Relaxed structures: YNbO4

In YNbO4, one O atom in 16 (4-fold site) was replaced by C, Si or Ge. All runs used one cell of 24 atoms, in which the atoms and the lattice relaxed.

YNbO4 (C2/c), relaxed in r2SCAN0:
{"group": "C2/c", "cell": {"a": 7.023, "b": 10.915, "c": 5.056, "beta": 131.49}, "sites": [["Nb", "4e", 0, 0.3935, 0.75], ["O", "8f", 0.1588, 0.2902, 0.6614], ["O", "8f", 0.2449, 0.4678, 0.2031], ["Y", "4e", 0, 0.129, 0.25]]}

C substituting for O (4-fold site) in YNbO4 (C2/c), 1 in 16, spin-polarized, relaxed in HSE06:
24
Lattice="-0.213 -5.5077 -3.8613 -0.1516 5.4875 -3.8351 7.0679 0.0394 0.028" pbc="T T T"
C 4.325 -0.437 -6.972
Nb 2.313 1.155 -6.719
O 0.467 -0.342 -6.536
O 5.636 3.202 -5.184
O 2.05 -2.293 -5.131
O 2.548 0.353 -5.005
Nb 0.645 -1.143 -4.784
Y 0.625 4.094 -4.766
Y 4.18 -1.417 -4.739
O 5.898 0.396 -4.559
O 2.71 3.153 -4.457
O 6.304 -2.248 -4.419
O 3.913 -3.202 -3.188
O 0.391 2.323 -3.205
O 0.909 -0.359 -3.055
Y 2.506 1.442 -2.857
Y 6.073 -4.02 -2.835
Nb 6.058 1.215 -2.84
O 4.116 -0.308 -2.75
O 1.086 -3.177 -2.536
O 4.625 2.325 -2.504
Nb 4.27 -1.257 -1.1
O 6.296 0.42 -1.123
O 2.496 0.357 -0.761

C substituting for O (4-fold site) in YNbO4 (C2/c), 1 in 16, spin-polarized, relaxed in PBEsol:
24
Lattice="-0.2166 -5.4664 -3.8619 -0.1582 5.449 -3.8394 7.0098 0.0375 0.04" pbc="T T T"
C 4.239 -0.4 -6.945
Nb 2.296 1.118 -6.729
O 0.469 -0.337 -6.562
O 5.59 3.162 -5.17
O 2.036 -2.298 -5.131
O 2.493 0.333 -4.976
Nb 0.638 -1.122 -4.785
Y 0.614 4.053 -4.77
Y 4.144 -1.407 -4.739
O 5.855 0.382 -4.579
O 2.684 3.122 -4.452
O 6.247 -2.257 -4.408
O 3.888 -3.162 -3.193
O 0.384 2.317 -3.204
O 0.864 -0.342 -3.029
Y 2.482 1.441 -2.859
Y 6.021 -3.988 -2.825
O 4.107 -0.277 -2.762
Nb 5.997 1.181 -2.833
O 1.086 -3.139 -2.529
O 4.584 2.341 -2.502
Nb 4.245 -1.214 -1.079
O 6.189 0.388 -1.083
O 2.471 0.348 -0.793

C substituting for O (4-fold site) in YNbO4 (C2/c), 1 in 16, spin-polarized, relaxed in r2SCAN:
24
Lattice="-0.2075 -5.5125 -3.8596 -0.1464 5.4925 -3.8339 7.1049 0.039 0.0164" pbc="T T T"
C 4.353 -0.426 -6.982
Nb 2.342 1.17 -6.724
O 0.472 -0.345 -6.532
O 5.687 3.192 -5.181
O 2.081 -2.312 -5.127
O 2.574 0.35 -5.006
Nb 0.658 -1.163 -4.784
Y 0.64 4.098 -4.767
Y 4.213 -1.411 -4.75
O 5.925 0.393 -4.566
O 2.724 3.143 -4.464
O 6.337 -2.266 -4.435
O 3.949 -3.186 -3.187
O 0.407 2.336 -3.199
O 0.923 -0.359 -3.056
Y 2.523 1.439 -2.861
Y 6.111 -4.028 -2.845
O 4.138 -0.306 -2.751
Nb 6.093 1.229 -2.85
O 1.091 -3.167 -2.542
O 4.645 2.343 -2.517
Nb 4.298 -1.274 -1.105
O 6.335 0.419 -1.131
O 2.495 0.359 -0.766

C substituting for O (4-fold site) in YNbO4 (C2/c), 1 in 16, spin-polarized, relaxed in r2SCAN+rVV10:
24
Lattice="-0.2062 -5.4857 -3.8532 -0.149 5.4672 -3.8293 7.0751 0.0365 0.0189" pbc="T T T"
C 4.323 -0.423 -6.964
Nb 2.33 1.16 -6.713
O 0.478 -0.339 -6.53
O 5.663 3.168 -5.165
O 2.073 -2.309 -5.114
O 2.55 0.345 -4.989
Nb 0.655 -1.153 -4.776
Y 0.635 4.077 -4.76
Y 4.194 -1.406 -4.741
O 5.908 0.386 -4.567
O 2.709 3.121 -4.461
O 6.308 -2.265 -4.428
O 3.934 -3.163 -3.176
O 0.403 2.332 -3.189
O 0.908 -0.353 -3.043
Y 2.511 1.434 -2.857
Y 6.085 -4.011 -2.84
O 4.133 -0.295 -2.753
Nb 6.063 1.217 -2.844
O 1.087 -3.144 -2.541
O 4.622 2.34 -2.515
Nb 4.282 -1.264 -1.103
O 6.291 0.408 -1.12
O 2.493 0.353 -0.772

C substituting for O (4-fold site) in YNbO4 (C2/c), 1 in 16, spin-polarized, relaxed in r2SCAN0:
24
Lattice="-0.2085 -5.4784 -3.848 -0.1525 5.4615 -3.8262 7.0531 0.0358 0.0253" pbc="T T T"
C 4.315 -0.439 -6.952
Nb 2.308 1.157 -6.698
O 0.476 -0.334 -6.518
O 5.628 3.177 -5.164
O 2.05 -2.288 -5.11
O 2.532 0.351 -4.988
Nb 0.646 -1.138 -4.77
Y 0.626 4.074 -4.754
Y 4.174 -1.412 -4.726
O 5.895 0.39 -4.551
O 2.703 3.129 -4.454
O 6.292 -2.245 -4.413
O 3.908 -3.174 -3.168
O 0.391 2.32 -3.19
O 0.903 -0.354 -3.045
Y 6.063 -4.002 -2.832
Nb 6.043 1.21 -2.835
Y 2.5 1.435 -2.849
O 4.118 -0.303 -2.745
O 1.084 -3.151 -2.535
O 4.612 2.317 -2.502
Nb 4.264 -1.26 -1.104
O 6.275 0.413 -1.124
O 2.5 0.352 -0.758

Si substituting for O (4-fold site) in YNbO4 (C2/c), 1 in 16, relaxed in HSE06:
24
Lattice="-0.3316 -5.7079 -3.9381 -0.1848 5.5938 -3.7777 7.1504 0.093 0.1666" pbc="T T T"
Nb 2.226 0.978 -6.748
O 0.459 -0.363 -6.375
O 5.76 3.273 -5.164
O 2.082 -2.366 -5.102
O 2.521 0.252 -4.987
Y 4.217 -1.498 -4.793
Nb 0.709 -1.229 -4.691
Y 0.499 4.171 -4.613
O 5.769 0.472 -4.367
O 6.389 -2.232 -4.331
O 2.56 3.26 -4.108
Si 4.756 5.388 -3.58
O 0.296 2.343 -3.133
O 4.05 -3.195 -3.021
O 0.711 -0.322 -2.973
Y 6.356 -3.97 -2.714
O 3.793 -0.508 -2.732
Nb 6.126 1.217 -2.702
Y 2.457 1.42 -2.719
O 1.285 -3.125 -2.523
O 4.63 2.212 -2.312
Nb 4.076 -1.86 -1.488
O 6.229 0.531 -0.773
O 1.984 0.607 -0.705

Si substituting for O (4-fold site) in YNbO4 (C2/c), 1 in 16, relaxed in PBEsol:
24
Lattice="-0.3226 -5.66 -3.9235 -0.174 5.5539 -3.7743 7.1177 0.094 0.1498" pbc="T T T"
Nb 2.233 0.978 -6.739
O 0.474 -0.357 -6.38
O 5.751 3.244 -5.154
O 2.093 -2.364 -5.089
O 2.518 0.26 -4.959
Y 4.207 -1.477 -4.788
Nb 0.71 -1.219 -4.676
Y 0.509 4.149 -4.595
O 5.761 0.446 -4.412
O 6.356 -2.236 -4.331
O 2.549 3.253 -4.079
Si 4.739 5.344 -3.584
O 0.301 2.34 -3.122
O 4.04 -3.165 -3.044
O 0.715 -0.316 -2.953
Y 6.341 -3.94 -2.724
O 3.825 -0.467 -2.739
Nb 6.093 1.198 -2.722
Y 2.448 1.416 -2.722
O 1.294 -3.068 -2.51
O 4.607 2.227 -2.329
Nb 4.051 -1.858 -1.494
O 6.2 0.523 -0.785
O 1.962 0.603 -0.721

Si substituting for O (4-fold site) in YNbO4 (C2/c), 1 in 16, relaxed in r2SCAN:
24
Lattice="-0.3269 -5.7123 -3.9456 -0.1757 5.5908 -3.7748 7.1765 0.0958 0.1522" pbc="T T T"
Nb 2.258 0.983 -6.76
O 0.469 -0.376 -6.38
O 5.805 3.267 -5.168
O 2.112 -2.384 -5.111
O 2.543 0.258 -4.985
Y 4.24 -1.496 -4.803
Nb 0.722 -1.251 -4.692
Y 0.521 4.171 -4.611
O 6.413 -2.252 -4.353
O 5.786 0.464 -4.399
O 2.573 3.26 -4.1
Si 4.78 5.394 -3.592
O 0.305 2.345 -3.13
O 4.071 -3.192 -3.044
O 0.719 -0.328 -2.974
Y 6.391 -3.974 -2.732
O 3.829 -0.498 -2.741
Nb 6.146 1.217 -2.723
Y 2.47 1.412 -2.732
O 1.294 -3.11 -2.537
O 4.647 2.225 -2.328
Nb 4.099 -1.867 -1.485
O 6.247 0.526 -0.781
O 1.973 0.611 -0.713

Si substituting for O (4-fold site) in YNbO4 (C2/c), 1 in 16, relaxed in r2SCAN+rVV10:
24
Lattice="-0.3239 -5.6854 -3.9368 -0.1713 5.5614 -3.7622 7.1557 0.0967 0.1463" pbc="T T T"
Nb 2.255 0.974 -6.744
O 0.477 -0.382 -6.362
O 2.123 -2.382 -5.097
O 5.791 3.238 -5.142
O 2.536 0.261 -4.961
Y 4.241 -1.488 -4.797
Nb 0.732 -1.253 -4.671
Y 0.521 4.152 -4.591
O 5.772 0.451 -4.404
O 6.401 -2.253 -4.349
O 2.564 3.252 -4.077
Si 4.761 5.366 -3.589
O 4.075 -3.183 -3.052
O 0.308 2.338 -3.117
O 0.713 -0.323 -2.959
Y 6.381 -3.958 -2.735
O 3.827 -0.492 -2.736
Nb 6.127 1.21 -2.727
Y 2.462 1.407 -2.726
O 1.299 -3.073 -2.538
O 4.633 2.224 -2.332
Nb 4.082 -1.871 -1.487
O 6.222 0.525 -0.787
O 1.948 0.617 -0.713

Si substituting for O (4-fold site) in YNbO4 (C2/c), 1 in 16, relaxed in r2SCAN0:
24
Lattice="-0.3329 -5.6801 -3.9269 -0.1812 5.5627 -3.7618 7.135 0.0959 0.1649" pbc="T T T"
Nb 2.225 0.968 -6.727
O 0.463 -0.371 -6.346
O 2.086 -2.361 -5.087
O 5.749 3.25 -5.133
O 2.51 0.254 -4.959
Y 4.214 -1.492 -4.78
Nb 0.713 -1.235 -4.668
Y 0.505 4.148 -4.595
O 5.763 0.463 -4.358
O 6.377 -2.232 -4.32
O 2.554 3.246 -4.088
Si 4.74 5.369 -3.571
O 0.295 2.332 -3.119
O 4.045 -3.181 -3.015
O 0.702 -0.32 -2.958
Y 6.351 -3.95 -2.711
O 3.798 -0.498 -2.72
Nb 6.109 1.214 -2.697
Y 2.45 1.412 -2.714
O 1.285 -3.088 -2.529
O 4.62 2.208 -2.307
Nb 4.066 -1.854 -1.482
O 6.204 0.529 -0.771
O 1.958 0.61 -0.701

Ge substituting for O (4-fold site) in YNbO4 (C2/c), 1 in 16, relaxed in HSE06:
24
Lattice="-0.5124 -5.6192 -3.9013 -0.0993 5.5906 -3.8766 7.1541 0.265 0.2518" pbc="T T T"
Ge 4.486 -0.216 -7.208
Nb 2.187 1.05 -6.776
O 0.436 -0.271 -6.56
O 1.791 -2.338 -5.097
O 2.433 0.289 -5.061
Nb 0.446 -1.083 -4.796
Y 3.922 -1.541 -4.667
Y 0.504 4.143 -4.709
O 6.035 0.793 -4.372
O 2.557 3.257 -4.253
O 6.18 -1.948 -4.233
O 0.298 2.391 -3.103
O 0.717 -0.323 -3.016
O 3.751 -2.896 -2.86
O 3.97 -0.206 -2.865
Y 2.494 1.528 -2.804
Y 6.116 -3.644 -2.565
Nb 6.184 1.382 -2.608
O 1.045 -3.155 -2.46
O 4.642 2.331 -2.258
Nb 3.873 -1.36 -1.364
O 5.715 -1.948 -1.297
O 2.472 0.312 -0.815
O 6.354 0.7 -0.689

Ge substituting for O (4-fold site) in YNbO4 (C2/c), 1 in 16, relaxed in PBEsol:
24
Lattice="-0.497 -5.5721 -3.8877 -0.097 5.5561 -3.8807 7.1106 0.2561 0.2381" pbc="T T T"
Ge 4.498 -0.245 -7.18
Nb 2.197 1.054 -6.776
O 0.458 -0.258 -6.576
O 5.588 3.624 -5.156
O 1.792 -2.345 -5.086
O 2.425 0.292 -5.041
Nb 0.445 -1.067 -4.793
Y 3.902 -1.513 -4.666
Y 0.513 4.121 -4.705
O 6.008 0.774 -4.414
O 2.541 3.217 -4.257
O 6.132 -1.953 -4.219
O 0.279 2.396 -3.1
O 0.733 -0.314 -3.008
O 3.731 -2.871 -2.862
O 4.006 -0.165 -2.878
Y 2.464 1.518 -2.813
Y 6.084 -3.617 -2.573
Nb 6.122 1.354 -2.622
O 1.046 -3.118 -2.451
O 4.597 2.352 -2.284
Nb 3.845 -1.337 -1.371
O 2.478 0.292 -0.834
O 6.317 0.691 -0.698

Ge substituting for O (4-fold site) in YNbO4 (C2/c), 1 in 16, relaxed in r2SCAN:
24
Lattice="-0.4916 -5.6234 -3.909 -0.1059 5.594 -3.8816 7.1674 0.2474 0.2382" pbc="T T T"
Ge 4.512 -0.235 -7.23
Nb 2.206 1.054 -6.799
O 0.449 -0.277 -6.571
O 5.637 3.622 -5.188
O 1.821 -2.357 -5.106
O 2.452 0.293 -5.065
Nb 0.466 -1.097 -4.8
Y 3.956 -1.53 -4.69
Y 0.511 4.149 -4.713
O 6.036 0.76 -4.402
O 6.2 -1.985 -4.25
O 2.56 3.247 -4.258
O 0.288 2.397 -3.111
O 0.736 -0.322 -3.02
O 3.774 -2.906 -2.88
O 4.009 -0.198 -2.871
Y 2.484 1.514 -2.818
Y 6.145 -3.671 -2.584
Nb 6.173 1.362 -2.628
O 1.063 -3.149 -2.47
O 4.639 2.339 -2.274
Nb 3.895 -1.377 -1.374
O 2.463 0.305 -0.824
O 6.363 0.68 -0.701

Ge substituting for O (4-fold site) in YNbO4 (C2/c), 1 in 16, relaxed in r2SCAN+rVV10:
24
Lattice="-0.4813 -5.5973 -3.9008 -0.1075 5.5682 -3.8733 7.1384 0.2396 0.2319" pbc="T T T"
Ge 4.503 -0.249 -7.213
Nb 2.204 1.05 -6.79
O 0.457 -0.277 -6.566
O 5.616 3.595 -5.175
O 1.823 -2.358 -5.091
O 2.44 0.291 -5.048
Nb 0.472 -1.093 -4.79
Y 3.953 -1.514 -4.685
Y 0.507 4.128 -4.701
O 6.015 0.741 -4.411
O 6.179 -1.991 -4.244
O 2.548 3.225 -4.249
O 0.279 2.386 -3.103
O 0.736 -0.323 -3.008
O 3.765 -2.895 -2.879
O 4.023 -0.183 -2.867
Y 2.466 1.505 -2.814
Y 6.126 -3.662 -2.586
Nb 6.132 1.343 -2.631
O 1.067 -3.128 -2.465
O 4.613 2.34 -2.279
Nb 3.879 -1.372 -1.375
O 2.459 0.296 -0.83
O 6.331 0.672 -0.704

Ge substituting for O (4-fold site) in YNbO4 (C2/c), 1 in 16, relaxed in r2SCAN0:
24
Lattice="-0.4892 -5.5946 -3.8945 -0.1131 5.5616 -3.8608 7.1268 0.2414 0.2447" pbc="T T T"
Ge 4.469 -0.232 -7.201
Nb 2.181 1.038 -6.764
O 0.442 -0.276 -6.54
O 5.594 3.595 -5.161
O 1.804 -2.34 -5.082
O 2.419 0.281 -5.041
Nb 0.466 -1.086 -4.778
Y 3.938 -1.528 -4.666
Y 0.496 4.12 -4.69
O 6.01 0.753 -4.371
O 6.172 -1.972 -4.228
O 2.54 3.226 -4.238
O 0.28 2.372 -3.093
O 0.717 -0.322 -3.002
O 3.751 -2.896 -2.861
O 3.989 -0.204 -2.851
Y 2.467 1.503 -2.798
Y 6.111 -3.654 -2.567
Nb 6.134 1.347 -2.609
O 1.061 -3.134 -2.463
O 4.613 2.314 -2.252
Nb 3.871 -1.372 -1.364
O 2.453 0.296 -0.816
O 6.315 0.673 -0.69
